Relaxed structures: Hf3ZrC2Sn2

One point defect at a time was put into Hf3ZrC2Sn2: C vacancy (next to 6 Hf); C vacancy (next to 3 Hf and 3 Zr); Zr-on-Hf antisite (site 2 of 3). The perfect cell has 32 atoms. Its lattice was held, and the atoms relaxed.

Hf3ZrC2Sn2 (P3m1), relaxed in PBEsol:
{"group": "P3m1", "cell": {"a": 3.311, "c": 14.419}, "sites": [["C", "1c", "2/3", "1/3", 0.0816], ["C", "1c", "2/3", "1/3", 0.5862], ["Hf", "1a", 0, 0, 0.6706], ["Hf", "1a", 0, 0, 0.9988], ["Hf", "1b", "1/3", "2/3", 0.5016], ["Sn", "1a", 0, 0, 0.3368], ["Sn", "1b", "1/3", "2/3", 0.8346], ["Zr", "1b", "1/3", "2/3", 0.1703]]}

Hf3ZrC2Sn2 (P3m1), relaxed in r2SCAN+SOC:
{"group": "P3m1", "cell": {"a": 3.342, "c": 14.451}, "sites": [["C", "1b", "1/3", "2/3", 0.0809], ["C", "1b", "1/3", "2/3", 0.5865], ["Hf", "1a", 0, 0, 0.6706], ["Hf", "1a", 0, 0, 0.9988], ["Hf", "1c", "2/3", "1/3", 0.5019], ["Sn", "1a", 0, 0, 0.3373], ["Sn", "1c", "2/3", "1/3", 0.8345], ["Zr", "1c", "2/3", "1/3", 0.1702]]}

A neutral C vacancy (next to 6 Hf) in Hf3ZrC2Sn2 (P3m1), 32-atom cell, relaxed in r2SCAN:
{"group": "P3m1", "cell": {"a": 6.689, "c": 14.46}, "sites": [["C", "1a", 0, 0, 0.9188], ["C", "3d", 0.0002, 0.5001, 0.9188], ["C", "3d", 0.5, 0.0001, 0.4137], ["Hf", "1b", "1/3", "2/3", 0.4982], ["Hf", "1c", "2/3", "1/3", 0.3297], ["Hf", "1c", "2/3", "1/3", 0], ["Hf", "3d", 0.1665, 0.3331, 0.001], ["Hf", "3d", 0.1718, 0.3435, 0.328], ["Hf", "3d", 0.3432, 0.1716, 0.4996], ["Sn", "1b", "1/3", "2/3", 0.1645], ["Sn", "1c", "2/3", "1/3", 0.6637], ["Sn", "3d", 0.1668, 0.3337, 0.6627], ["Sn", "3d", 0.3335, 0.1668, 0.1656], ["Zr", "1b", "1/3", "2/3", 0.8309], ["Zr", "3d", 0.3332, 0.1666, 0.8298]]}

A neutral C vacancy (next to 6 Hf) in Hf3ZrC2Sn2 (P3m1), 32-atom cell, relaxed in PBEsol:
{"group": "P3m1", "cell": {"a": 6.622, "c": 14.419}, "sites": [["C", "1b", "1/3", "2/3", 0.9182], ["C", "3d", 0.3333, 0.1667, 0.4139], ["C", "3d", 0.3334, 0.1667, 0.9182], ["Hf", "1a", 0, 0, 0.0001], ["Hf", "1a", 0, 0, 0.3296], ["Hf", "1c", "2/3", "1/3", 0.4985], ["Hf", "3d", 0.0003, 0.5001, 0.001], ["Hf", "3d", 0.1619, 0.3238, 0.4997], ["Hf", "3d", 0.5049, 0.0097, 0.3282], ["Sn", "1a", 0, 0, 0.6641], ["Sn", "1c", "2/3", "1/3", 0.1644], ["Sn", "3d", 0.1666, 0.3333, 0.1655], ["Sn", "3d", 0.5001, 0.0002, 0.663], ["Zr", "1c", "2/3", "1/3", 0.8307], ["Zr", "3d", 0.1667, 0.3335, 0.8297]]}

A neutral C vacancy (next to 6 Hf) in Hf3ZrC2Sn2 (P3m1), 32-atom cell, relaxed in r2SCAN+SOC:
{"group": "P3m1", "cell": {"a": 6.684, "c": 14.451}, "sites": [["C", "1a", 0, 0, 0.9189], ["C", "3d", 0.0002, 0.5001, 0.9189], ["C", "3d", 0.5, 0.0001, 0.4136], ["Hf", "1b", "1/3", "2/3", 0.4981], ["Hf", "1c", "2/3", "1/3", 0.0001], ["Hf", "1c", "2/3", "1/3", 0.3297], ["Hf", "3d", 0.1665, 0.3331, 0.0011], ["Hf", "3d", 0.1716, 0.3432, 0.3281], ["Hf", "3d", 0.343, 0.1715, 0.4995], ["Sn", "1b", "1/3", "2/3", 0.1646], ["Sn", "1c", "2/3", "1/3", 0.6635], ["Sn", "3d", 0.1668, 0.3337, 0.6626], ["Sn", "3d", 0.3335, 0.1668, 0.1656], ["Zr", "1b", "1/3", "2/3", 0.8308], ["Zr", "3d", 0.3333, 0.1666, 0.8297]]}

A neutral C vacancy (next to 3 Hf and 3 Zr) in Hf3ZrC2Sn2 (P3m1), 32-atom cell, relaxed in r2SCAN:
{"group": "P3m1", "cell": {"a": 6.689, "c": 14.46}, "sites": [["C", "1a", 0, 0, 0.4137], ["C", "3d", 0, 0.5, 0.4137], ["C", "3d", 0.5003, 0.0006, 0.919], ["Hf", "1b", "1/3", "2/3", 0.4975], ["Hf", "1c", "2/3", "1/3", 0.0013], ["Hf", "1c", "2/3", "1/3", 0.3303], ["Hf", "3d", 0.1666, 0.3331, 0.3294], ["Hf", "3d", 0.172, 0.3441, 0.0026], ["Hf", "3d", 0.3331, 0.1665, 0.4982], ["Sn", "1b", "1/3", "2/3", 0.1665], ["Sn", "1c", "2/3", "1/3", 0.6614], ["Sn", "3d", 0.1666, 0.3333, 0.6631], ["Sn", "3d", 0.333, 0.1665, 0.1653], ["Zr", "1b", "1/3", "2/3", 0.83], ["Zr", "3d", 0.3445, 0.1723, 0.8281]]}

A neutral C vacancy (next to 3 Hf and 3 Zr) in Hf3ZrC2Sn2 (P3m1), 32-atom cell, relaxed in PBEsol:
{"group": "P3m1", "cell": {"a": 6.622, "c": 14.419}, "sites": [["C", "1a", 0, 0, 0.4139], ["C", "3d", 0, 0.5, 0.4139], ["C", "3d", 0.5002, 0.0005, 0.9184], ["Hf", "1b", "1/3", "2/3", 0.4978], ["Hf", "1c", "2/3", "1/3", 0.0013], ["Hf", "1c", "2/3", "1/3", 0.3303], ["Hf", "3d", 0.1666, 0.3331, 0.3294], ["Hf", "3d", 0.1717, 0.3434, 0.0023], ["Hf", "3d", 0.333, 0.1665, 0.4985], ["Sn", "1b", "1/3", "2/3", 0.1664], ["Sn", "1c", "2/3", "1/3", 0.6618], ["Sn", "3d", 0.1665, 0.333, 0.6634], ["Sn", "3d", 0.333, 0.1665, 0.1652], ["Zr", "1b", "1/3", "2/3", 0.8298], ["Zr", "3d", 0.3442, 0.1721, 0.8281]]}

A neutral C vacancy (next to 3 Hf and 3 Zr) in Hf3ZrC2Sn2 (P3m1), 32-atom cell, relaxed in r2SCAN+SOC:
{"group": "P3m1", "cell": {"a": 6.684, "c": 14.451}, "sites": [["C", "1b", "1/3", "2/3", 0.4137], ["C", "3d", 0.3327, 0.1664, 0.9191], ["C", "3d", 0.3333, 0.1667, 0.4137], ["Hf", "1a", 0, 0, 0.0014], ["Hf", "1a", 0, 0, 0.3302], ["Hf", "1c", "2/3", "1/3", 0.4975], ["Hf", "3d", 0.0002, 0.5001, 0.3294], ["Hf", "3d", 0.1668, 0.3336, 0.4982], ["Hf", "3d", 0.5053, 0.0105, 0.0026], ["Sn", "1a", 0, 0, 0.6614], ["Sn", "1c", "2/3", "1/3", 0.1665], ["Sn", "3d", 0.0001, 0.5, 0.663], ["Sn", "3d", 0.1669, 0.3337, 0.1653], ["Zr", "1c", "2/3", "1/3", 0.83], ["Zr", "3d", 0.1612, 0.3223, 0.8281]]}

A neutral Zr-on-Hf antisite (site 2 of 3) in Hf3ZrC2Sn2 (P3m1), 32-atom cell, relaxed in r2SCAN:
{"group": "P3m1", "cell": {"a": 6.689, "c": 14.46}, "sites": [["C", "1c", "2/3", "1/3", 0.4138], ["C", "1c", "2/3", "1/3", 0.9186], ["C", "3d", 0.1653, 0.3306, 0.4148], ["C", "3d", 0.1667, 0.3335, 0.9186], ["Hf", "1a", 0, 0, 0.4993], ["Hf", "1b", "1/3", "2/3", 0.0012], ["Hf", "3d", 0.0005, 0.5003, 0.4982], ["Hf", "3d", 0.3328, 0.1664, 0.33], ["Hf", "3d", 0.3332, 0.1666, 0.0006], ["Sn", "1a", 0, 0, 0.1652], ["Sn", "1b", "1/3", "2/3", 0.6629], ["Sn", "3d", 0.3341, 0.1671, 0.663], ["Sn", "3d", 0.5012, 0.0025, 0.1648], ["Zr", "1a", 0, 0, 0.8295], ["Zr", "1b", "1/3", "2/3", 0.3277], ["Zr", "3d", 0.0002, 0.5001, 0.8298]]}

A neutral Zr-on-Hf antisite (site 2 of 3) in Hf3ZrC2Sn2 (P3m1), 32-atom cell, relaxed in PBEsol:
{"group": "P3m1", "cell": {"a": 6.622, "c": 14.419}, "sites": [["C", "1b", "1/3", "2/3", 0.414], ["C", "1b", "1/3", "2/3", 0.9181], ["C", "3d", 0.3332, 0.1666, 0.9181], ["C", "3d", 0.3355, 0.1678, 0.4148], ["Hf", "1a", 0, 0, 0.0012], ["Hf", "1c", "2/3", "1/3", 0.4994], ["Hf", "3d", 0.1665, 0.3329, 0.4985], ["Hf", "3d", 0.5001, 0.0001, 0.0007], ["Hf", "3d", 0.5002, 0.0004, 0.3298], ["Sn", "1a", 0, 0, 0.6632], ["Sn", "1c", "2/3", "1/3", 0.1652], ["Sn", "3d", 0.0006, 0.5003, 0.6633], ["Sn", "3d", 0.1677, 0.3354, 0.1649], ["Zr", "1a", 0, 0, 0.3278], ["Zr", "1c", "2/3", "1/3", 0.8294], ["Zr", "3d", 0.1666, 0.3332, 0.8296]]}

A neutral Zr-on-Hf antisite (site 2 of 3) in Hf3ZrC2Sn2 (P3m1), 32-atom cell, relaxed in r2SCAN+SOC:
{"group": "P3m1", "cell": {"a": 6.684, "c": 14.451}, "sites": [["C", "1b", "1/3", "2/3", 0.4138], ["C", "1b", "1/3", "2/3", 0.9187], ["C", "3d", 0.3332, 0.1666, 0.9187], ["C", "3d", 0.3361, 0.168, 0.4148], ["Hf", "1a", 0, 0, 0.0013], ["Hf", "1c", "2/3", "1/3", 0.4993], ["Hf", "3d", 0.1664, 0.3329, 0.4982], ["Hf", "3d", 0.5001, 0.0002, 0.0006], ["Hf", "3d", 0.5003, 0.0005, 0.3299], ["Sn", "1a", 0, 0, 0.6628], ["Sn", "1c", "2/3", "1/3", 0.1653], ["Sn", "3d", 0.0008, 0.5004, 0.6629], ["Sn", "3d", 0.168, 0.3359, 0.1648], ["Zr", "1a", 0, 0, 0.3276], ["Zr", "1c", "2/3", "1/3", 0.8294], ["Zr", "3d", 0.1666, 0.3331, 0.8297]]}
